Computed properties of PdPtSbI (P3m1)

PdPtSbI was modelled from PdPtAsI (P3m1; itself made from PdTe by substitution) by replacing As by Sb. Relaxed with r2SCAN (GPAW) in place of r2SCAN (VASP), this cell has proportions that differ by 3%, so its geometry is uncertain.

How was it computed?
VASP relaxed the cell in r2SCAN, with PBE PAW potentials (Pd, Sb, I, Pt), a 450 eV cutoff, Gaussian smearing of 0.1 eV. A copy was also relaxed with the machine-learned potential SevenNet-0.

Computing times, on virtual CPUs of a shared server
Method | k-points | One run
r2SCAN (VASP) | 10×10×5 | not given
r2SCAN (GPAW) | 10×10×5 | 3.1 min on 4 CPUs
LAK (VASP) | 10×10×5 | not given
SevenNet-0 | n/a | under 1 s on 1 CPU
One run is the wall time to compute the 4-atom cell from scratch, at fixed geometry with those k-points, plus any analysis of its bands, orbitals and charges, which differs between methods.

The density of states is a broadened average over interpolated bands, and can be 20% or more from the value at the Fermi level itself. The formation energy's elemental references include the I2 molecule. The Fermi velocity is from interpolated bands, which at times puts it 10 to 20% too low.

What does the calculation predict?
Property | r2SCAN | SevenNet-0
Formation energy (eV/atom) | −0.205 | −0.263
Volume per atom (Å³) | 23.06 | 22.91
Density of states at E_F (states/eV per atom) | 0.43 | n/a
Mean Fermi velocity (10⁵ m/s) | 4.7 | n/a

It has no band gap in r2SCAN.

What is known of its stability?
At 0 K, SevenNet-0 finds almost no stiffness against one strain.

Where are the atoms?
The crystal is trigonal (P3m1). Its primitive cell in POSCAR format:
PdPtSbI
1.0
4.1055 0 0
-2.0528 3.5555 0
0 0 6.32
Sb Pd I Pt
1 1 1 1
Direct
0.6667 0.3333 0.7442
0 0 0.9687
0.3333 0.6667 0.2526
0 0 0.5345